Relaxed structures: Ba3Sr5Sn16

In Ba3Sr5Sn16, every Sn atom was replaced by Ge or Pb. Each began in the structure of Ba3Sr5Sn16, and the atoms and the lattice relaxed within its symmetry.

Ba3Sr5Pb16 (Pm), held on the lattice of Ba3Sr5Sn16, relaxed in PBEsol (doubtful: the result may have an error that comes from the set-up or the analysis):
{"group": "Pm", "cell": {"a": 9.178, "b": 6.797, "c": 12.172, "beta": 93.97}, "sites": [["Ba", "1a", 0.0113, 0, 0.8581], ["Ba", "1b", 0.4782, 0.5, 0.3402], ["Ba", "1b", 0.9954, 0.5, 0.1355], ["Pb", "1a", 0.1667, 0, 0.5697], ["Pb", "1a", 0.4411, 0, 0.3893], ["Pb", "1a", 0.6537, 0, 0.9359], ["Pb", "1a", 0.9665, 0, 0.1513], ["Pb", "1b", 0.0385, 0.5, 0.8444], ["Pb", "1b", 0.3525, 0.5, 0.0578], ["Pb", "1b", 0.5411, 0.5, 0.6302], ["Pb", "1b", 0.8405, 0.5, 0.429], ["Pb", "2c", 0.1481, 0.2384, 0.3516], ["Pb", "2c", 0.3433, 0.2543, 0.8452], ["Pb", "2c", 0.6655, 0.2415, 0.1509], ["Pb", "2c", 0.8381, 0.2634, 0.6478], ["Sr", "1a", 0.3344, 0, 0.1126], ["Sr", "1a", 0.5245, 0, 0.6629], ["Sr", "1a", 0.816, 0, 0.4015], ["Sr", "1b", 0.1737, 0.5, 0.596], ["Sr", "1b", 0.6758, 0.5, 0.8944]]}
